Relaxed structures: Nb3Sn

Biaxial strain was applied to Nb3Sn in the (111) plane. Positive strain is tensile. The atoms and the rest of the lattice relaxed, so that the only stress is the imposed one.

Nb3Sn (Pm-3m), unstable to distortion according to a learned potential, relaxed in PW91 (SIESTA):
{"group": "Pm-3m", "cell": {"a": 4.234}, "sites": [["Nb", "3c", 0, 0.5, 0.5], ["Sn", "1a", 0, 0, 0]]}

Nb3Sn (Pm-3m), -0.5% biaxial strain in the (111) plane, relaxed in r2SCAN (VASP):
{"group": "R-3m", "cell": {"a": 5.927, "c": 7.325}, "sites": [["Nb", "9e", 0, 0.5, 0], ["Sn", "3a", 0, 0, 0]]}

Nb3Sn (Pm-3m), -0.5% biaxial strain in the (111) plane, relaxed in PBE (VASP):
{"group": "R-3m", "cell": {"a": 5.94, "c": 7.341}, "sites": [["Nb", "9e", 0, 0.5, 0], ["Sn", "3a", 0, 0, 0]]}

Nb3Sn (Pm-3m), -0.5% biaxial strain in the (111) plane, relaxed in PW91 (SIESTA):
{"group": "R-3m", "cell": {"a": 5.958, "c": 7.364}, "sites": [["Nb", "9e", 0, 0.5, 0], ["Sn", "3a", 0, 0, 0]]}

Nb3Sn (Pm-3m), -1% biaxial strain in the (111) plane, relaxed in r2SCAN (VASP):
{"group": "R-3m", "cell": {"a": 5.897, "c": 7.357}, "sites": [["Nb", "9e", 0, 0.5, 0], ["Sn", "3a", 0, 0, 0]]}

Nb3Sn (Pm-3m), -1% biaxial strain in the (111) plane, relaxed in PBE (VASP):
{"group": "R-3m", "cell": {"a": 5.91, "c": 7.373}, "sites": [["Nb", "9e", 0, 0.5, 0], ["Sn", "3a", 0, 0, 0]]}

Nb3Sn (Pm-3m), -1% biaxial strain in the (111) plane, relaxed in PW91 (SIESTA):
{"group": "R-3m", "cell": {"a": 5.928, "c": 7.394}, "sites": [["Nb", "9e", 0, 0.5, 0], ["Sn", "3a", 0, 0, 0]]}

Nb3Sn (Pm-3m), -1.5% biaxial strain in the (111) plane, relaxed in r2SCAN (VASP):
{"group": "R-3m", "cell": {"a": 5.867, "c": 7.389}, "sites": [["Nb", "9e", 0, 0.5, 0], ["Sn", "3a", 0, 0, 0]]}

Nb3Sn (Pm-3m), -1.5% biaxial strain in the (111) plane, relaxed in PBE (VASP):
{"group": "R-3m", "cell": {"a": 5.88, "c": 7.405}, "sites": [["Nb", "9e", 0, 0.5, 0], ["Sn", "3a", 0, 0, 0]]}

Nb3Sn (Pm-3m), -1.5% biaxial strain in the (111) plane, relaxed in PW91 (SIESTA):
{"group": "R-3m", "cell": {"a": 5.898, "c": 7.425}, "sites": [["Nb", "9e", 0, 0.5, 0], ["Sn", "3a", 0, 0, 0]]}

Nb3Sn (Pm-3m), -1.5% biaxial strain in the (111) plane, other dimensions held, relaxed in r2SCAN (VASP):
{"group": "R-3m", "cell": {"a": 5.867, "c": 7.295}, "sites": [["Nb", "9e", 0, 0.5, 0], ["Sn", "3a", 0, 0, 0]]}

Nb3Sn (Pm-3m), -1.5% biaxial strain in the (111) plane, other dimensions held, relaxed in PBE (VASP):
{"group": "R-3m", "cell": {"a": 5.88, "c": 7.311}, "sites": [["Nb", "9e", 0, 0.5, 0], ["Sn", "3a", 0, 0, 0]]}

Nb3Sn (Pm-3m), -1.5% biaxial strain in the (111) plane, other dimensions held, relaxed in PW91 (SIESTA):
{"group": "R-3m", "cell": {"a": 5.898, "c": 7.334}, "sites": [["Nb", "9e", 0, 0.5, 0], ["Sn", "3a", 0, 0, 0]]}
